Relaxed structures: LiBa3Nb2O9

One point defect at a time was put into LiBa3Nb2O9: O vacancy (next to 2 Nb); Ba vacancy (site 1 of 2); Li-on-Ba antisite (site 1 of 2). The perfect cell has 45 atoms. Its lattice was held, and the atoms relaxed.

A neutral O vacancy (next to 2 Nb) in LiBa3Nb2O9 (P-3m1), 45-atom cell, relaxed in r2SCAN:
{"group": "P-1", "cell": {"a": 9.243, "b": 9.243, "c": 9.243, "alpha": 66.03, "beta": 66.03, "gamma": 66.03}, "sites": [["Ba", "1h", 0.5, 0.5, 0.5], ["Ba", "2i", 0.0437, 0.3928, 0.7226], ["Ba", "2i", 0.1569, 0.1696, 0.1685], ["Ba", "2i", 0.2644, 0.9454, 0.6201], ["Ba", "2i", 0.3835, 0.7162, 0.0547], ["Li", "1a", 0, 0, 0], ["Li", "2i", 0.3271, 0.3433, 0.3262], ["Nb", "2i", 0.1068, 0.771, 0.4408], ["Nb", "2i", 0.227, 0.5604, 0.8927], ["Nb", "2i", 0.4361, 0.1234, 0.7527], ["O", "1b", 0, 0, 0.5], ["O", "1c", 0, 0.5, 0], ["O", "2i", 0.0586, 0.8822, 0.2354], ["O", "2i", 0.0998, 0.2732, 0.4445], ["O", "2i", 0.117, 0.7674, 0.9367], ["O", "2i", 0.1703, 0.6638, 0.6661], ["O", "2i", 0.2185, 0.5626, 0.3981], ["O", "2i", 0.2406, 0.0616, 0.8938], ["O", "2i", 0.2713, 0.4514, 0.0997], ["O", "2i", 0.3391, 0.8303, 0.3275], ["O", "2i", 0.3427, 0.3236, 0.8348], ["O", "2i", 0.3993, 0.199, 0.551], ["O", "2i", 0.4342, 0.6058, 0.7793], ["O", "2i", 0.4429, 0.1006, 0.2201]]}

A neutral O vacancy (next to 2 Nb) in LiBa3Nb2O9 (P-3m1), 45-atom cell, relaxed in PBEsol:
{"group": "P-1", "cell": {"a": 9.169, "b": 9.169, "c": 9.169, "alpha": 66.02, "beta": 66.02, "gamma": 66.02}, "sites": [["Ba", "1h", 0.5, 0.5, 0.5], ["Ba", "2i", 0.0545, 0.3786, 0.7379], ["Ba", "2i", 0.169, 0.168, 0.1553], ["Ba", "2i", 0.284, 0.9441, 0.6181], ["Ba", "2i", 0.3932, 0.723, 0.0421], ["Li", "1a", 0, 0, 0], ["Li", "2i", 0.3426, 0.3272, 0.3272], ["Nb", "2i", 0.1225, 0.7542, 0.4357], ["Nb", "2i", 0.2295, 0.5585, 0.8926], ["Nb", "2i", 0.4408, 0.1072, 0.7722], ["O", "1c", 0, 0.5, 0], ["O", "1d", 0.5, 0, 0], ["O", "2i", 0.0628, 0.8922, 0.2367], ["O", "2i", 0.1029, 0.2062, 0.4424], ["O", "2i", 0.1185, 0.7663, 0.9403], ["O", "2i", 0.1714, 0.6709, 0.6613], ["O", "2i", 0.1913, 0.5488, 0.4043], ["O", "2i", 0.2314, 0.0634, 0.883], ["O", "2i", 0.2718, 0.4435, 0.1025], ["O", "2i", 0.3248, 0.834, 0.3417], ["O", "2i", 0.336, 0.3335, 0.83], ["O", "2i", 0.394, 0.2218, 0.5637], ["O", "2i", 0.4411, 0.5991, 0.7818], ["O", "2i", 0.4513, 0.1019, 0.2713]]}

A neutral Ba vacancy (site 1 of 2) in LiBa3Nb2O9 (P-3m1), 45-atom cell, relaxed in r2SCAN:
{"group": "R-3", "cell": {"a": 10.072, "c": 21.554}, "sites": [["Ba", "6c", 0, 0, 0.1664], ["Ba", "18f", 0.0003, 0.3323, 0.9464], ["Li", "3a", 0, 0, 0], ["Li", "6c", 0, 0, 0.3343], ["Nb", "18f", 0.0001, 0.6759, 0.5579], ["O", "9d", 0, 0.5, 0.5], ["O", "18f", 0.0008, 0.8254, 0.9391], ["O", "18f", 0.0028, 0.1803, 0.3881], ["O", "18f", 0.0036, 0.1759, 0.7292], ["O", "18f", 0.0047, 0.5019, 0.8333]]}

A neutral Ba vacancy (site 1 of 2) in LiBa3Nb2O9 (P-3m1), 45-atom cell, relaxed in PBEsol:
{"group": "R-3", "cell": {"a": 9.989, "c": 21.382}, "sites": [["Ba", "6c", 0, 0, 0.1662], ["Ba", "18f", 0, 0.3321, 0.9466], ["Li", "3a", 0, 0, 0], ["Li", "6c", 0, 0, 0.3331], ["Nb", "18f", 0.0001, 0.6749, 0.5578], ["O", "9d", 0, 0.5, 0.5], ["O", "18f", 0.0019, 0.8272, 0.9396], ["O", "18f", 0.0039, 0.181, 0.3873], ["O", "18f", 0.0052, 0.1747, 0.7289], ["O", "18f", 0.0054, 0.5021, 0.8332]]}

A neutral Li-on-Ba antisite (site 1 of 2) in LiBa3Nb2O9 (P-3m1), 45-atom cell, relaxed in r2SCAN:
{"group": "R3", "cell": {"a": 10.072, "c": 21.554}, "sites": [["Ba", "3a", 0, 0, 0.1676], ["Ba", "3a", 0, 0, 0.4993], ["Ba", "9b", 0.0002, 0.3329, 0.2806], ["Ba", "9b", 0.0014, 0.6673, 0.0542], ["Li", "3a", 0, 0, 0.3321], ["Li", "3a", 0, 0, 0.6554], ["Li", "3a", 0, 0, 0.771], ["Li", "3a", 0, 0, 0.998], ["Nb", "9b", 0.0003, 0.3309, 0.7761], ["Nb", "9b", 0.0088, 0.6667, 0.5591], ["O", "9b", 0.0006, 0.1694, 0.7296], ["O", "9b", 0.0024, 0.1778, 0.3942], ["O", "9b", 0.0037, 0.8273, 0.2737], ["O", "9b", 0.0052, 0.504, 0.1685], ["O", "9b", 0.1546, 0.6673, 0.6127], ["O", "9b", 0.1589, 0.4891, 0.7286], ["O", "9b", 0.1619, 0.6695, 0.273], ["O", "9b", 0.1636, 0.3335, 0.1677], ["O", "9b", 0.1673, 0.8294, 0.8355]]}

A neutral Li-on-Ba antisite (site 1 of 2) in LiBa3Nb2O9 (P-3m1), 45-atom cell, relaxed in PBEsol:
{"group": "R3", "cell": {"a": 9.989, "c": 21.382}, "sites": [["Ba", "3a", 0, 0, 0.1685], ["Ba", "3a", 0, 0, 0.5003], ["Ba", "9b", 0.0003, 0.333, 0.2814], ["Ba", "9b", 0.0018, 0.6674, 0.0545], ["Li", "3a", 0, 0, 0.0004], ["Li", "3a", 0, 0, 0.3334], ["Li", "3a", 0, 0, 0.6575], ["Li", "3a", 0, 0, 0.7728], ["Nb", "9b", 0.0005, 0.3309, 0.7768], ["Nb", "9b", 0.0079, 0.6669, 0.5597], ["O", "9b", 0.001, 0.1692, 0.7292], ["O", "9b", 0.0015, 0.176, 0.3944], ["O", "9b", 0.004, 0.829, 0.2748], ["O", "9b", 0.0051, 0.5035, 0.1689], ["O", "9b", 0.1549, 0.6672, 0.6139], ["O", "9b", 0.1603, 0.4913, 0.7289], ["O", "9b", 0.1632, 0.6701, 0.274], ["O", "9b", 0.1644, 0.3335, 0.1684], ["O", "9b", 0.1681, 0.8299, 0.8361]]}
